Relaxed structures from a DFT study of Si on N's site in BN (F-43m)

They can include metastable forms and reference structures, such as a clean host or a free molecule. Learned potentials proposed many of the starting structures, and made any amorphous part.

A periodic cell (B64N63Si, charge +2, net moment 3 μB), relaxed in HSE06:
128
Lattice="-7.2194 0 7.2194 0 7.2194 7.2194 -7.2194 7.2194 0" pbc="T T T"
B -1.834 3.638 1.815
B -3.579 5.383 1.815
B -0.187 1.991 1.993
B -5.226 7.03 1.993
N -2.711 2.71 2.709
N -4.507 4.506 2.709
N -6.314 6.287 2.734
N -8.149 8.121 2.734
B -1.834 1.818 3.639
B -3.608 3.609 3.61
B -0.013 3.638 3.639
B -5.4 5.383 3.639
B -1.805 5.412 3.61
B -7.219 7.217 3.638
B -3.579 7.203 3.639
B -5.413 9.024 3.639
N -4.507 2.71 4.505
N -6.316 4.511 4.51
N -2.706 4.511 4.51
N -8.121 6.316 4.513
N -4.507 6.311 4.516
N -9.926 8.12 4.51
N -6.316 8.12 4.515
N -8.125 9.929 4.516
B -3.58 1.816 5.385
B -9.024 3.609 5.414
B -5.402 3.637 5.385
B -1.805 3.61 5.413
B -10.827 5.412 5.414
B -7.218 5.417 5.419
B -3.607 5.412 5.414
B -0.011 5.384 5.385
B -9.019 7.218 5.419
B -5.412 7.216 5.424
B -1.833 7.206 5.385
B -7.22 9.024 5.424
B -3.613 9.022 5.419
B -5.414 10.823 5.419
N -6.314 2.735 6.286
N -8.121 4.513 6.316
N -4.507 4.515 6.311
N -9.923 6.316 6.316
N -6.315 6.316 6.316
N -2.711 6.312 6.311
N -11.701 8.121 6.286
N -8.121 8.121 6.316
N -4.511 8.119 6.316
N -9.921 9.929 6.311
N -6.317 9.925 6.316
N -8.125 11.725 6.311
B -5.231 1.986 7.037
B -0.181 7.035 7.037
B -7.219 3.636 7.219
B -3.579 3.638 7.204
B -9.02 5.417 7.221
B -5.412 5.422 7.218
B -1.833 5.383 7.204
B -10.8 7.217 7.219
B -7.216 7.22 7.221
B -3.617 7.216 7.218
B -9.015 9.024 7.218
B -5.416 9.021 7.221
B -1.832 9.024 7.219
B -7.22 10.819 7.218
B -3.612 10.824 7.221
B -5.413 12.604 7.219
N -8.149 2.734 8.124
N -9.926 4.511 8.122
N -6.316 4.515 8.12
N -11.703 6.287 8.123
N -8.12 6.316 8.121
N -4.512 6.316 8.12
Si -13.535 8.12 8.124
N -9.921 8.12 8.12
N -6.316 8.12 8.12
N -2.71 8.12 8.12
N -8.12 9.925 8.12
N -4.512 9.924 8.121
N -11.701 9.955 8.12
N -9.926 11.73 8.122
N -6.316 11.726 8.12
N -8.151 13.505 8.12
B -5.413 3.637 9.025
B -7.22 5.422 9.026
B -3.613 5.417 9.025
B -9.014 7.216 9.026
B -5.415 7.22 9.023
B -1.833 7.216 9.025
B -10.799 9.024 9.025
B -7.216 9.021 9.023
B -3.618 9.024 9.026
B -9.019 10.823 9.025
B -5.412 10.819 9.026
B -7.22 12.603 9.025
N -8.125 4.515 9.929
N -9.921 6.311 9.929
N -6.317 6.316 9.924
N -8.12 8.119 9.924
N -4.512 8.121 9.924
N -9.923 9.924 9.925
N -6.315 9.924 9.924
N -11.731 11.733 9.925
N -8.12 11.727 9.925
N -9.929 13.535 9.925
N -11.702 8.12 9.953
N -13.537 9.954 9.953
B -5.414 5.418 10.826
B -7.22 7.216 10.821
B -3.613 7.218 10.825
B -9.019 9.022 10.825
B -5.412 9.024 10.821
B -10.827 10.829 10.83
B -7.218 10.823 10.826
B -9.024 12.631 10.831
N -8.125 6.311 11.725
N -9.926 8.121 11.729
N -6.316 8.12 11.725
N -11.731 9.925 11.732
N -8.121 9.925 11.728
N -13.535 11.73 11.729
N -9.926 11.73 11.73
N -11.731 13.535 11.728
B -5.413 7.217 12.606
B -7.219 9.024 12.606
N -8.15 8.119 13.506
N -9.928 9.925 13.535
N -11.731 11.727 13.535
N -13.537 13.505 13.506

A periodic cell (B64N63Si, charge +1, net moment 2 μB), relaxed in HSE06:
128
Lattice="-7.2194 0 7.2194 0 7.2194 7.2194 -7.2194 7.2194 0" pbc="T T T"
B -3.615 1.807 1.809
B -5.41 3.602 1.809
B -1.835 3.64 1.808
B -3.578 5.381 1.808
B -0.168 1.978 1.92
B -5.245 7.044 1.92
N -2.716 2.711 2.712
N -4.506 4.5 2.712
N -6.306 6.27 2.742
N -8.163 8.13 2.74
B -1.826 1.81 3.631
B -3.608 3.608 3.611
B -0.005 3.632 3.632
B -9.023 5.413 3.61
B -5.407 5.389 3.632
B -1.804 5.413 3.611
B -7.218 7.218 3.621
B -3.586 7.211 3.631
B -5.415 9.022 3.621
N -4.509 2.708 4.509
N -6.316 4.508 4.513
N -2.706 4.511 4.514
N -8.12 6.316 4.51
N -4.507 6.311 4.518
N -9.928 8.12 4.513
N -6.316 8.12 4.51
N -8.125 9.93 4.518
B -3.583 1.81 5.39
B -5.408 3.635 5.39
B -7.219 5.417 5.415
B -3.609 5.413 5.414
B -0.005 5.386 5.39
B -9.02 7.217 5.415
B -5.413 7.217 5.417
B -1.83 7.211 5.39
B -7.22 9.024 5.417
B -3.613 9.023 5.415
B -9.023 10.827 5.414
B -5.413 10.823 5.415
N -6.317 2.737 6.288
N -8.122 4.517 6.311
N -4.509 4.515 6.314
N -9.92 6.314 6.312
N -6.316 6.317 6.315
N -2.71 6.313 6.314
N -11.703 8.119 6.29
N -8.12 8.12 6.315
N -4.512 8.12 6.315
N -9.922 9.928 6.314
N -6.316 9.924 6.315
N -8.123 11.725 6.314
B -5.242 1.979 7.041
B -0.171 7.042 7.041
B -7.232 3.634 7.223
B -3.584 3.633 7.211
B -9.022 5.415 7.22
B -5.415 5.42 7.22
B -1.828 5.388 7.211
B -10.804 7.204 7.224
B -7.218 7.219 7.22
B -3.615 7.219 7.22
B -9.017 9.021 7.22
B -5.414 9.022 7.22
B -1.828 9.037 7.224
B -7.217 10.821 7.22
B -3.61 10.826 7.22
B -5.4 12.607 7.223
N -8.184 2.771 8.124
N -9.926 4.511 8.12
N -6.319 4.516 8.121
N -11.667 6.25 8.124
N -8.12 6.316 8.12
N -4.512 6.317 8.12
N -9.921 8.117 8.121
N -6.316 8.12 8.12
N -2.71 8.123 8.121
N -8.12 9.924 8.12
N -4.512 9.924 8.12
N -11.706 9.951 8.123
N -9.926 11.73 8.124
N -6.313 11.725 8.121
N -8.146 13.509 8.122
Si -13.535 8.12 8.158
B -5.421 3.63 9.032
B -7.223 5.42 9.028
B -3.613 5.418 9.027
B -9.018 7.214 9.028
B -5.415 7.22 9.024
B -1.824 7.226 9.032
B -10.808 9.015 9.032
B -7.217 9.021 9.024
B -9.019 10.823 9.027
B -7.211 12.61 9.032
N -8.126 4.521 9.931
N -9.917 6.31 9.931
N -6.317 6.317 9.926
N -8.12 8.12 9.926
N -4.512 8.121 9.926
N -9.922 9.924 9.925
N -6.316 9.923 9.926
N -11.731 11.734 9.926
N -8.121 11.726 9.926
N -9.929 13.535 9.926
N -11.689 8.111 9.96
N -13.545 9.97 9.961
B -5.415 5.416 10.828
B -7.22 7.217 10.825
B -3.611 7.219 10.828
B -9.021 9.021 10.828
B -5.412 9.024 10.825
B -10.828 10.828 10.829
B -7.217 10.825 10.829
N -8.123 6.313 11.729
N -9.923 8.12 11.732
N -6.316 8.12 11.729
N -11.731 9.925 11.729
N -8.121 9.925 11.728
N -13.536 11.732 11.732
N -9.926 11.73 11.728
N -11.731 13.535 11.728
B -5.413 7.216 12.614
B -7.22 9.024 12.614
B -9.025 10.83 12.633
B -10.826 12.63 12.633
N -8.149 8.121 13.509
N -9.931 9.927 13.531
N -11.729 11.723 13.531
N -13.534 13.504 13.507

A periodic cell (B64N63Si, charge -1), relaxed in HSE06:
128
Lattice="-7.2194 0 7.2194 0 7.2194 7.2194 -7.2194 7.2194 0" pbc="T T T"
B -3.607 1.804 1.806
B -5.413 3.61 1.806
B -0.127 1.931 1.934
B -5.286 7.09 1.934
N -2.714 2.708 2.708
N -4.508 4.503 2.709
N -6.311 6.262 2.758
N -8.174 8.125 2.759
B -5.412 1.805 3.611
B -7.22 3.609 3.611
B -3.61 3.607 3.608
B -9.024 5.412 3.611
B -5.421 5.395 3.628
B -10.827 7.216 3.611
B -7.221 7.215 3.613
B -9.042 9.015 3.628
B -5.411 9.025 3.613
N -4.508 2.709 4.502
N -6.316 4.511 4.51
N -2.706 4.511 4.51
N -8.123 6.313 4.516
N -4.508 6.313 4.518
N -9.926 8.12 4.51
N -6.316 8.12 4.512
N -8.124 9.928 4.518
B -9.024 3.609 5.415
B -5.421 3.627 5.396
B -10.828 5.413 5.415
B -7.22 5.412 5.414
B -3.61 5.415 5.416
B -9.024 7.216 5.414
B -5.413 7.217 5.413
B -10.81 9.016 5.396
B -7.22 9.024 5.413
B -9.022 10.826 5.416
N -6.311 2.758 6.262
N -8.123 4.516 6.313
N -4.508 4.518 6.312
N -9.921 6.313 6.313
N -6.317 6.316 6.316
N -2.714 6.312 6.312
N -11.678 8.125 6.262
N -8.12 8.119 6.316
N -4.512 8.121 6.316
N -9.918 9.928 6.312
N -6.315 9.925 6.316
N -8.124 11.722 6.312
B -5.284 1.932 7.092
B -0.128 7.089 7.092
B -10.827 3.609 7.218
B -7.221 3.611 7.217
B -9.024 5.412 7.218
B -5.413 5.411 7.218
B -10.826 7.216 7.217
B -7.219 7.217 7.219
B -3.607 7.217 7.218
B -9.025 9.024 7.218
B -5.413 9.024 7.219
B -1.806 9.025 7.217
B -10.809 10.847 7.227
B -7.22 10.829 7.218
B -9.043 12.613 7.227
B -5.412 12.63 7.217
N -8.173 2.758 8.125
N -9.926 4.511 8.12
N -6.316 4.512 8.12
N -11.679 6.264 8.125
N -8.12 6.316 8.119
N -4.512 6.316 8.121
Si -13.535 8.12 8.12
N -9.924 8.121 8.12
N -6.316 8.12 8.12
N -2.708 8.12 8.12
N -8.12 9.925 8.121
N -4.512 9.925 8.119
N -11.676 9.979 8.115
N -9.926 11.73 8.121
N -6.316 11.728 8.12
N -8.175 13.481 8.115
B -9.041 3.626 9.017
B -10.811 5.396 9.017
B -7.22 5.412 9.025
B -9.025 7.217 9.025
B -5.413 7.217 9.025
B -10.825 9.026 9.027
B -7.219 9.024 9.025
B -12.63 10.831 9.027
B -9.024 10.828 9.027
B -10.828 12.632 9.027
B -7.221 12.629 9.027
B -9.027 14.434 9.027
N -8.124 4.518 9.928
N -9.918 6.313 9.928
N -6.315 6.316 9.925
N -8.12 8.121 9.925
N -4.512 8.12 9.925
N -9.92 9.928 9.928
N -6.317 9.925 9.925
N -11.728 11.735 9.928
N -8.123 11.725 9.928
N -9.931 13.532 9.928
N -11.677 8.115 9.978
N -13.54 9.978 9.978
B -9.022 5.414 10.827
B -10.81 7.225 10.847
B -7.22 7.217 10.831
B -9.024 9.025 10.831
B -14.431 10.846 10.847
B -10.828 10.828 10.83
B -12.631 12.632 10.831
N -8.124 6.312 11.722
N -9.926 8.121 11.73
N -6.316 8.12 11.728
N -11.728 9.928 11.735
N -8.123 9.928 11.725
N -13.535 11.73 11.73
N -9.926 11.73 11.73
N -11.728 13.532 11.725
B -9.042 7.225 12.615
B -10.827 9.025 12.634
B -7.221 9.025 12.631
B -12.631 10.829 12.634
B -14.431 12.614 12.616
B -12.631 14.435 12.631
N -8.174 8.115 13.482
N -9.931 9.928 13.533
N -11.728 11.725 13.532
N -13.54 13.482 13.482

A periodic cell (B64N63Si, net moment 1 μB), relaxed in HSE06:
128
Lattice="-7.2194 0 7.2194 0 7.2194 7.2194 -7.2194 7.2194 0" pbc="T T T"
B -3.609 3.608 0
B -1.809 0.004 1.806
B -3.609 1.805 1.806
B -5.411 3.607 1.806
B -1.827 3.63 1.803
B -7.213 5.406 1.807
B -3.587 5.389 1.803
B -0.126 1.964 1.937
B -5.256 7.088 1.938
N -2.715 2.709 2.711
N -4.508 4.501 2.711
N -6.306 6.269 2.754
N -8.164 8.13 2.752
B -3.61 3.607 3.609
B -9.022 5.413 3.609
B -5.414 5.393 3.631
B -1.804 5.412 3.609
B -7.218 7.217 3.62
B -3.586 7.219 3.635
B -9.042 9.023 3.63
B -5.41 9.026 3.624
B -7.217 10.851 3.635
N -4.511 2.705 4.507
N -6.318 4.506 4.514
N -2.708 4.508 4.513
N -8.122 6.314 4.514
N -4.507 6.309 4.522
N -9.929 8.118 4.514
N -6.315 8.121 4.514
N -8.127 9.929 4.521
B -5.417 3.628 5.392
B -7.22 5.414 5.416
B -3.609 5.412 5.416
B -9.023 7.215 5.416
B -5.412 7.216 5.417
B -10.808 9.02 5.392
B -7.22 9.024 5.417
B -3.609 9.024 5.416
B -9.024 10.826 5.416
B -5.412 10.827 5.416
N -6.321 2.735 6.28
N -8.123 4.514 6.313
N -4.512 4.511 6.315
N -9.922 6.313 6.313
N -6.317 6.315 6.317
N -2.712 6.311 6.313
N -11.703 8.115 6.281
N -8.121 8.119 6.317
N -4.511 8.12 6.317
N -9.926 9.924 6.315
N -6.316 9.925 6.316
N -8.125 11.723 6.313
B -5.263 1.957 7.038
B -0.115 7.1 7.036
B -7.232 3.621 7.226
B -3.592 3.625 7.216
B -9.024 5.412 7.22
B -5.415 5.414 7.221
B -1.818 5.398 7.216
B -10.816 7.204 7.226
B -7.219 7.217 7.221
B -3.609 7.217 7.218
B -9.022 9.02 7.221
B -5.413 9.023 7.22
B -1.814 9.028 7.216
B -7.219 10.826 7.218
B -5.407 12.621 7.217
N -8.176 2.763 8.127
N -9.926 4.51 8.121
N -6.319 4.512 8.122
N -11.674 6.259 8.127
N -8.121 6.315 8.12
N -4.512 6.315 8.12
N -9.925 8.116 8.122
N -6.316 8.12 8.12
N -2.707 8.122 8.119
N -11.714 9.942 8.123
N -8.121 9.924 8.12
N -4.511 9.924 8.12
N -9.928 11.727 8.121
N -6.314 11.728 8.119
N -8.148 13.506 8.114
Si -13.557 8.097 8.156
B -5.424 3.62 9.037
B -7.223 5.414 9.028
B -3.61 5.415 9.025
B -9.022 7.212 9.028
B -5.414 7.217 9.024
B -10.817 9.011 9.037
B -7.219 9.021 9.024
B -9.022 10.826 9.025
N -8.126 4.518 9.931
N -9.918 6.309 9.931
N -6.316 6.315 9.924
N -8.121 8.119 9.924
N -4.512 8.119 9.923
N -9.923 9.927 9.925
N -6.316 9.924 9.923
N -11.728 11.733 9.925
N -8.121 11.728 9.924
N -9.927 13.534 9.923
N -11.672 8.112 9.985
N -13.543 9.985 9.984
B -7.223 7.213 10.825
B -3.609 7.216 10.826
B -9.024 9.022 10.828
B -5.414 9.022 10.825
B -10.828 10.828 10.83
B -7.22 10.827 10.826
B -12.633 12.631 10.828
N -8.126 6.31 11.721
N -9.925 8.12 11.73
N -6.318 8.118 11.723
N -11.727 9.928 11.736
N -8.123 9.928 11.722
N -13.535 11.73 11.73
N -9.925 11.73 11.728
N -11.727 13.532 11.722
B -9.047 7.221 12.608
B -5.417 7.205 12.614
B -7.231 9.019 12.613
B -9.025 10.828 12.632
B -14.435 12.608 12.608
B -10.827 12.63 12.632
N -8.172 8.117 13.474
N -9.93 9.928 13.532
N -11.727 11.725 13.532
N -13.538 13.482 13.473

A periodic cell (B64N63Si, charge +5), relaxed in HSE06:
128
Lattice="-7.2194 0 7.2194 0 7.2194 7.2194 -7.2194 7.2194 0" pbc="T T T"
B -1.855 3.651 1.827
B -3.568 5.362 1.827
B -0.362 2.001 2.001
B -5.216 6.855 2.003
N -2.714 2.714 2.712
N -4.505 4.504 2.712
N -6.329 6.291 2.715
N -8.147 8.109 2.714
B -3.608 3.61 3.613
B -1.802 5.416 3.628
B -7.226 7.212 3.644
B -1.856 1.833 3.652
B -0.084 3.693 3.693
B -5.387 5.362 3.652
B -3.525 7.133 3.694
B -5.424 9.015 3.748
N -4.506 2.713 4.505
N -6.318 4.511 4.509
N -2.704 4.514 4.515
N -8.122 6.316 4.508
N -4.504 6.309 4.518
N -9.927 8.119 4.509
N -6.324 8.114 4.527
N -8.129 9.935 4.518
B -3.57 1.829 5.367
B -5.391 3.649 5.367
B -1.803 3.625 5.42
B -7.222 5.418 5.419
B -3.593 5.415 5.42
B -0.018 5.403 5.405
B -9.02 7.216 5.419
B -5.41 7.211 5.444
B -1.815 7.2 5.405
B -7.227 9.028 5.444
B -3.611 9.013 5.434
B -5.425 10.827 5.434
N -6.33 2.718 6.287
N -8.123 4.508 6.315
N -4.505 4.518 6.309
N -9.929 6.315 6.315
N -6.316 6.316 6.315
N -2.703 6.317 6.316
N -11.72 8.108 6.288
N -8.123 8.122 6.314
N -4.513 8.117 6.318
N -9.92 9.933 6.309
N -6.321 9.925 6.318
N -8.122 11.734 6.316
B -5.235 1.984 6.869
B -3.535 3.685 7.143
B -0.164 7.054 7.055
B -7.228 3.642 7.212
B -9.021 5.418 7.218
B -5.41 5.442 7.212
B -1.816 5.402 7.2
B -10.796 7.209 7.212
B -7.215 7.223 7.224
B -3.619 7.22 7.223
B -8.996 9.028 7.212
B -5.418 9.02 7.228
B -1.843 9.013 7.214
B -7.218 10.819 7.223
B -3.621 10.817 7.219
B -5.426 12.595 7.214
N -8.15 2.716 8.11
N -9.928 4.51 8.12
N -6.325 4.528 8.113
N -11.723 6.289 8.11
N -8.122 6.316 8.121
N -4.514 6.319 8.117
N -9.91 8.113 8.113
N -6.318 8.12 8.119
N -2.714 8.12 8.12
N -11.742 9.916 8.1
N -8.12 9.924 8.117
N -4.514 9.923 8.121
N -9.925 11.732 8.117
N -6.317 11.724 8.12
N -8.106 13.551 8.125
Si -12.916 8.742 8.734
B -5.422 3.75 9.015
B -7.227 5.443 9.03
B -3.611 5.433 9.015
B -8.995 7.211 9.029
B -5.418 7.226 9.021
B -1.843 7.212 9.014
B -10.689 9.016 9.015
B -7.212 9.02 9.021
B -3.627 9.021 9.023
B -9.005 10.827 9.016
B -5.417 10.81 9.023
B -7.225 12.595 9.013
N -8.13 4.518 9.933
N -9.92 6.308 9.933
N -6.321 6.319 9.924
N -11.753 8.1 9.904
N -8.119 8.117 9.924
N -4.515 8.122 9.923
N -13.557 9.905 9.904
N -9.922 9.921 9.921
N -6.316 9.923 9.923
N -11.736 11.736 9.921
N -8.124 11.727 9.919
N -9.93 13.533 9.919
B -5.425 5.433 10.828
B -7.217 7.221 10.821
B -3.621 7.218 10.818
B -9.005 9.014 10.828
B -5.416 9.022 10.813
B -10.829 10.828 10.829
B -7.22 10.817 10.818
B -9.03 12.628 10.824
N -8.121 6.316 11.735
N -9.926 8.115 11.731
N -6.318 8.12 11.724
N -11.737 9.921 11.733
N -8.124 9.919 11.726
N -13.543 11.732 11.731
N -9.934 11.724 11.723
N -11.738 13.533 11.726
B -5.425 7.212 12.596
B -7.226 9.013 12.596
B -9.03 10.823 12.628
B -10.834 12.627 12.628
N -8.107 8.125 13.55
N -9.93 9.919 13.532
N -11.738 11.727 13.532
N -13.533 13.55 13.549

A periodic cell (B64N63Si, charge +4, net moment 1 μB), relaxed in HSE06:
128
Lattice="-7.2194 0 7.2194 0 7.2194 7.2194 -7.2194 7.2194 0" pbc="T T T"
B -1.848 3.653 1.824
B -3.565 5.368 1.824
B -0.233 2.041 1.992
B -5.181 6.981 1.992
N -2.714 2.712 2.711
N -4.505 4.502 2.712
N -6.311 6.296 2.718
N -8.134 8.124 2.714
B -1.842 1.837 3.645
B -3.606 3.611 3.609
B -0.03 3.648 3.645
B -9.024 5.413 3.61
B -5.383 5.373 3.646
B -1.807 5.41 3.609
B -7.214 7.22 3.645
B -3.571 7.185 3.645
B -5.417 9.019 3.645
N -4.508 2.709 4.509
N -6.315 4.508 4.514
N -2.706 4.511 4.512
N -8.118 6.319 4.508
N -4.506 6.31 4.516
N -9.929 8.121 4.514
N -6.316 8.12 4.514
N -8.126 9.931 4.515
B -3.565 1.84 5.371
B -1.805 3.609 5.408
B -5.381 3.653 5.372
B -7.218 5.422 5.421
B -3.608 5.412 5.408
B -0.033 5.368 5.371
B -9.015 7.218 5.422
B -5.413 7.218 5.429
B -1.848 7.182 5.371
B -7.218 9.022 5.429
B -3.617 9.022 5.422
B -5.414 10.819 5.421
N -6.322 2.705 6.321
N -8.119 4.514 6.314
N -4.507 4.516 6.312
N -9.923 6.317 6.314
N -6.315 6.317 6.316
N -2.711 6.311 6.312
N -11.736 8.113 6.325
N -8.12 8.122 6.315
N -4.512 8.119 6.316
N -9.921 9.929 6.312
N -6.317 9.924 6.316
N -8.125 11.725 6.312
B -5.168 2.052 6.965
B -0.247 6.969 6.964
B -7.229 3.654 7.228
B -3.566 3.652 7.176
B -9.017 5.42 7.221
B -5.417 5.432 7.222
B -1.848 5.368 7.176
B -10.784 7.206 7.23
B -7.215 7.222 7.223
B -3.627 7.222 7.222
B -9.005 9.019 7.222
B -5.417 9.019 7.223
B -1.849 9.034 7.229
B -7.215 10.809 7.222
B -3.615 10.821 7.221
B -5.403 12.586 7.229
N -8.163 2.749 8.122
N -9.926 4.511 8.121
N -6.319 4.52 8.121
N -11.688 6.271 8.123
N -8.12 6.317 8.121
N -4.513 6.317 8.119
N -9.918 8.117 8.121
N -6.316 8.12 8.12
N -2.714 8.123 8.121
N -11.74 9.916 8.129
N -8.12 9.923 8.119
N -4.512 9.924 8.121
N -9.926 11.73 8.123
N -6.313 11.721 8.121
N -8.111 13.544 8.129
Si -13.536 8.117 8.178
B -5.426 3.652 9.028
B -7.221 5.431 9.027
B -3.619 5.424 9.026
B -9.006 7.215 9.027
B -5.418 7.223 9.022
B -1.846 7.23 9.027
B -10.786 9.01 9.028
B -7.214 9.018 9.022
B -3.626 9.025 9.027
B -9.013 10.817 9.026
B -5.411 10.809 9.027
B -7.206 12.589 9.029
N -8.127 4.519 9.931
N -9.918 6.309 9.931
N -6.318 6.318 9.926
N -11.715 8.116 9.935
N -8.119 8.119 9.926
N -4.513 8.122 9.926
N -13.54 9.943 9.936
N -9.925 9.922 9.922
N -6.314 9.922 9.926
N -11.734 11.731 9.922
N -8.118 11.729 9.922
N -9.926 13.538 9.922
B -5.416 5.422 10.823
B -7.218 7.219 10.813
B -3.618 7.22 10.823
B -9.014 9.021 10.823
B -5.414 9.022 10.813
B -10.828 10.828 10.83
B -7.216 10.819 10.823
N -8.124 6.312 11.728
N -9.923 8.12 11.733
N -6.316 8.12 11.726
N -11.734 9.922 11.727
N -8.118 9.922 11.731
N -13.537 11.733 11.733
N -9.926 11.73 11.727
N -11.734 13.538 11.731
B -5.418 7.221 12.595
B -7.215 9.02 12.595
B -9.025 10.83 12.633
B -10.826 12.63 12.633
N -8.117 8.128 13.543
N -9.929 9.924 13.533
N -11.732 11.726 13.533
N -13.529 13.536 13.541

A periodic cell (B64N63Si, charge +3, net moment 2 μB), relaxed in HSE06:
128
Lattice="-7.2194 0 7.2194 0 7.2194 7.2194 -7.2194 7.2194 0" pbc="T T T"
B -1.839 3.644 1.819
B -3.573 5.377 1.819
B -0.191 2.029 1.999
B -5.19 7.024 2
N -2.713 2.711 2.71
N -4.506 4.503 2.71
N -6.31 6.296 2.729
N -8.138 8.125 2.726
B -1.836 1.829 3.641
B -3.606 3.611 3.608
B -0.017 3.646 3.646
B -9.023 5.413 3.61
B -5.39 5.38 3.642
B -1.804 5.413 3.61
B -7.216 7.219 3.647
B -3.572 7.199 3.646
B -5.411 9.025 3.648
N -4.51 2.708 4.508
N -6.317 4.507 4.514
N -2.707 4.51 4.511
N -8.119 6.317 4.513
N -4.506 6.31 4.518
N -9.93 8.119 4.514
N -6.315 8.121 4.517
N -8.126 9.931 4.518
B -3.571 1.83 5.374
B -5.389 3.646 5.374
B -1.802 3.612 5.408
B -7.218 5.418 5.423
B -3.605 5.415 5.408
B -0.014 5.379 5.377
B -9.018 7.218 5.423
B -5.412 7.217 5.428
B -1.837 7.202 5.377
B -7.219 9.024 5.428
B -3.613 9.023 5.421
B -5.413 10.824 5.421
N -6.322 2.702 6.317
N -8.119 4.512 6.316
N -4.509 4.512 6.313
N -9.925 6.317 6.317
N -6.315 6.315 6.317
N -2.711 6.31 6.311
N -11.737 8.113 6.319
N -8.121 8.121 6.318
N -4.511 8.12 6.316
N -9.925 9.928 6.313
N -6.317 9.925 6.316
N -8.126 11.725 6.311
B -5.178 2.041 6.97
B -0.178 7.038 6.985
B -7.228 3.644 7.23
B -3.568 3.65 7.178
B -9.019 5.417 7.223
B -5.416 5.426 7.223
B -1.832 5.385 7.185
B -10.793 7.208 7.231
B -7.216 7.22 7.224
B -3.62 7.218 7.218
B -9.011 9.02 7.223
B -5.415 9.021 7.223
B -1.837 9.026 7.218
B -7.218 10.816 7.219
B -3.613 10.823 7.221
B -5.41 12.598 7.218
N -8.153 2.741 8.123
N -9.926 4.511 8.122
N -6.318 4.515 8.123
N -11.696 6.283 8.124
N -8.121 6.316 8.122
N -4.512 6.316 8.119
N -9.922 8.118 8.123
N -6.316 8.12 8.12
N -2.71 8.121 8.119
N -11.752 9.904 8.133
N -8.121 9.924 8.119
N -4.511 9.925 8.121
N -9.929 11.727 8.122
N -6.315 11.726 8.119
N -8.126 13.529 8.123
Si -13.573 8.081 8.185
B -5.429 3.643 9.036
B -7.223 5.426 9.028
B -3.617 5.42 9.024
B -9.011 7.214 9.028
B -5.417 7.221 9.021
B -1.835 7.225 9.023
B -10.795 9.007 9.035
B -7.216 9.019 9.021
B -3.62 9.025 9.024
B -9.017 10.819 9.024
B -5.412 10.816 9.024
B -7.211 12.601 9.024
N -8.127 4.518 9.93
N -9.919 6.309 9.93
N -6.317 6.316 9.924
N -8.121 8.12 9.924
N -4.512 8.121 9.923
N -9.926 9.924 9.921
N -6.315 9.924 9.924
N -11.731 11.73 9.921
N -8.119 11.73 9.922
N -9.925 13.537 9.921
N -11.694 8.116 9.963
N -13.54 9.962 9.963
B -5.415 5.418 10.823
B -7.222 7.215 10.814
B -3.615 7.218 10.822
B -9.019 9.021 10.823
B -5.416 9.02 10.814
B -10.827 10.828 10.831
B -7.219 10.821 10.822
N -8.125 6.311 11.722
N -9.925 8.121 11.73
N -6.318 8.118 11.722
N -11.73 9.926 11.734
N -8.119 9.925 11.726
N -13.535 11.731 11.73
N -9.925 11.731 11.728
N -11.731 13.537 11.726
B -5.423 7.209 12.595
B -7.227 9.014 12.595
B -9.025 10.829 12.632
B -10.827 12.631 12.632
N -8.153 8.121 13.495
N -9.927 9.926 13.535
N -11.729 11.728 13.534
N -13.536 13.502 13.495
